Relaxed structures: In3N2As

In In3N2As, one As atom in 6 (site 2 of 2) was replaced by P, Ge or Sn. All runs used one cell of 36 atoms, in which the atoms and the lattice relaxed.

In3N2As (P3m1), relaxed in r2SCAN:
{"group": "P3m1", "cell": {"a": 3.756, "c": 18.919}, "sites": [["As", "1c", "2/3", "1/3", 0.5345], ["As", "1c", "2/3", "1/3", 0.89], ["In", "1b", "1/3", "2/3", 0.1765], ["In", "1b", "1/3", "2/3", 0.466], ["In", "1b", "1/3", "2/3", 0.8209], ["In", "1c", "2/3", "1/3", 0.0317], ["In", "1c", "2/3", "1/3", 0.3206], ["In", "1c", "2/3", "1/3", 0.6747], ["N", "1b", "1/3", "2/3", 0.0612], ["N", "1b", "1/3", "2/3", 0.3516], ["N", "1b", "1/3", "2/3", 0.7066], ["N", "1c", "2/3", "1/3", 0.2057]]}

In3N2As (P3m1), relaxed in PBEsol:
{"group": "P3m1", "cell": {"a": 3.733, "c": 18.94}, "sites": [["As", "1c", "2/3", "1/3", 0.1095], ["As", "1c", "2/3", "1/3", 0.465], ["In", "1b", "1/3", "2/3", 0.1797], ["In", "1b", "1/3", "2/3", 0.5346], ["In", "1b", "1/3", "2/3", 0.8236], ["In", "1c", "2/3", "1/3", 0.3253], ["In", "1c", "2/3", "1/3", 0.6794], ["In", "1c", "2/3", "1/3", 0.968], ["N", "1b", "1/3", "2/3", 0.2936], ["N", "1b", "1/3", "2/3", 0.6483], ["N", "1b", "1/3", "2/3", 0.9388], ["N", "1c", "2/3", "1/3", 0.7941]]}

In3N2As (P3m1), relaxed in HISS:
{"group": "P3m1", "cell": {"a": 3.724, "c": 18.69}, "sites": [["As", "1c", "2/3", "1/3", 0.5341], ["As", "1c", "2/3", "1/3", 0.8902], ["In", "1b", "1/3", "2/3", 0.1766], ["In", "1b", "1/3", "2/3", 0.4664], ["In", "1b", "1/3", "2/3", 0.8213], ["In", "1c", "2/3", "1/3", 0.0311], ["In", "1c", "2/3", "1/3", 0.3206], ["In", "1c", "2/3", "1/3", 0.6745], ["N", "1b", "1/3", "2/3", 0.0612], ["N", "1b", "1/3", "2/3", 0.3513], ["N", "1b", "1/3", "2/3", 0.7072], ["N", "1c", "2/3", "1/3", 0.2055]]}

P substituting for As (site 2 of 2) in In3N2As (P3m1), 1 in 6, relaxed in r2SCAN:
{"group": "P31m", "cell": {"a": 6.495, "c": 18.865}, "sites": [["As", "1a", 0, 0, 0.8906], ["As", "2b", "1/3", "2/3", 0.534], ["As", "2b", "1/3", "2/3", 0.8892], ["In", "1a", 0, 0, 0.0331], ["In", "1a", 0, 0, 0.3209], ["In", "1a", 0, 0, 0.6699], ["In", "2b", "1/3", "2/3", 0.0318], ["In", "2b", "1/3", "2/3", 0.3224], ["In", "2b", "1/3", "2/3", 0.6734], ["In", "3c", 0, 0.6658, 0.1773], ["In", "3c", 0, 0.6688, 0.8193], ["In", "3c", 0, 0.6733, 0.4678], ["N", "1a", 0, 0, 0.2057], ["N", "2b", "1/3", "2/3", 0.2069], ["N", "3c", 0, 0.6661, 0.0615], ["N", "3c", 0, 0.6679, 0.3528], ["N", "3c", 0, 0.6684, 0.7051], ["P", "1a", 0, 0, 0.5328]]}

P substituting for As (site 2 of 2) in In3N2As (P3m1), 1 in 6, relaxed in PBEsol:
{"group": "P31m", "cell": {"a": 6.458, "c": 18.881}, "sites": [["As", "1a", 0, 0, 0.8911], ["As", "2b", "1/3", "2/3", 0.5345], ["As", "2b", "1/3", "2/3", 0.8895], ["In", "1a", 0, 0, 0.0336], ["In", "1a", 0, 0, 0.321], ["In", "1a", 0, 0, 0.6695], ["In", "2b", "1/3", "2/3", 0.0322], ["In", "2b", "1/3", "2/3", 0.3225], ["In", "2b", "1/3", "2/3", 0.6733], ["In", "3c", 0, 0.6657, 0.1774], ["In", "3c", 0, 0.669, 0.8185], ["In", "3c", 0, 0.6735, 0.4673], ["N", "1a", 0, 0, 0.2059], ["N", "2b", "1/3", "2/3", 0.2072], ["N", "3c", 0, 0.666, 0.0615], ["N", "3c", 0, 0.6679, 0.353], ["N", "3c", 0, 0.6685, 0.7047], ["P", "1a", 0, 0, 0.5332]]}

Ge substituting for As (site 2 of 2) in In3N2As (P3m1), 1 in 6, spin-polarized, relaxed in r2SCAN:
{"group": "P31m", "cell": {"a": 6.467, "c": 19.099}, "sites": [["As", "1a", 0, 0, 0.8905], ["As", "2b", "1/3", "2/3", 0.5343], ["As", "2b", "1/3", "2/3", 0.8914], ["Ge", "1a", 0, 0, 0.5393], ["In", "1a", 0, 0, 0.0311], ["In", "1a", 0, 0, 0.3191], ["In", "1a", 0, 0, 0.676], ["In", "2b", "1/3", "2/3", 0.0317], ["In", "2b", "1/3", "2/3", 0.3193], ["In", "2b", "1/3", "2/3", 0.6753], ["In", "3c", 0, 0.6653, 0.8214], ["In", "3c", 0, 0.6667, 0.1756], ["In", "3c", 0, 0.6768, 0.4638], ["N", "1a", 0, 0, 0.2054], ["N", "2b", "1/3", "2/3", 0.2054], ["N", "3c", 0, 0.6648, 0.7084], ["N", "3c", 0, 0.6656, 0.3507], ["N", "3c", 0, 0.6669, 0.0613]]}

Ge substituting for As (site 2 of 2) in In3N2As (P3m1), 1 in 6, spin-polarized, relaxed in PBEsol:
{"group": "P31m", "cell": {"a": 6.425, "c": 19.133}, "sites": [["As", "1a", 0, 0, 0.1093], ["As", "2b", "1/3", "2/3", 0.108], ["As", "2b", "1/3", "2/3", 0.4652], ["Ge", "1a", 0, 0, 0.4592], ["In", "1a", 0, 0, 0.3227], ["In", "1a", 0, 0, 0.6812], ["In", "1a", 0, 0, 0.969], ["In", "2b", "1/3", "2/3", 0.3246], ["In", "2b", "1/3", "2/3", 0.681], ["In", "2b", "1/3", "2/3", 0.9683], ["In", "3c", 0, 0.3219, 0.537], ["In", "3c", 0, 0.3333, 0.8247], ["In", "3c", 0, 0.3352, 0.1789], ["N", "1a", 0, 0, 0.7945], ["N", "2b", "1/3", "2/3", 0.7945], ["N", "3c", 0, 0.333, 0.9388], ["N", "3c", 0, 0.3342, 0.6492], ["N", "3c", 0, 0.3353, 0.2916]]}

Sn substituting for As (site 2 of 2) in In3N2As (P3m1), 1 in 6, spin-polarized, relaxed in r2SCAN:
{"group": "P31m", "cell": {"a": 6.475, "c": 19.292}, "sites": [["As", "1a", 0, 0, 0.111], ["As", "2b", "1/3", "2/3", 0.1062], ["As", "2b", "1/3", "2/3", 0.466], ["In", "1a", 0, 0, 0.3118], ["In", "1a", 0, 0, 0.683], ["In", "1a", 0, 0, 0.9716], ["In", "2b", "1/3", "2/3", 0.3214], ["In", "2b", "1/3", "2/3", 0.6847], ["In", "2b", "1/3", "2/3", 0.9684], ["In", "3c", 0, 0.3319, 0.8266], ["In", "3c", 0, 0.3319, 0.5409], ["In", "3c", 0, 0.3399, 0.1749], ["N", "1a", 0, 0, 0.7953], ["N", "2b", "1/3", "2/3", 0.797], ["N", "3c", 0, 0.3319, 0.9394], ["N", "3c", 0, 0.336, 0.6522], ["N", "3c", 0, 0.3391, 0.2879], ["Sn", "1a", 0, 0, 0.4544]]}

Sn substituting for As (site 2 of 2) in In3N2As (P3m1), 1 in 6, spin-polarized, relaxed in PBEsol:
{"group": "P31m", "cell": {"a": 6.421, "c": 19.373}, "sites": [["As", "1a", 0, 0, 0.8902], ["As", "2b", "1/3", "2/3", 0.5341], ["As", "2b", "1/3", "2/3", 0.895], ["In", "1a", 0, 0, 0.0295], ["In", "1a", 0, 0, 0.3168], ["In", "1a", 0, 0, 0.6882], ["In", "2b", "1/3", "2/3", 0.0328], ["In", "2b", "1/3", "2/3", 0.3152], ["In", "2b", "1/3", "2/3", 0.6773], ["In", "3c", 0, 0.6596, 0.8237], ["In", "3c", 0, 0.6681, 0.1738], ["In", "3c", 0, 0.6697, 0.4581], ["N", "1a", 0, 0, 0.2048], ["N", "2b", "1/3", "2/3", 0.2032], ["N", "3c", 0, 0.661, 0.7122], ["N", "3c", 0, 0.6643, 0.3473], ["N", "3c", 0, 0.6681, 0.0611], ["Sn", "1a", 0, 0, 0.5464]]}
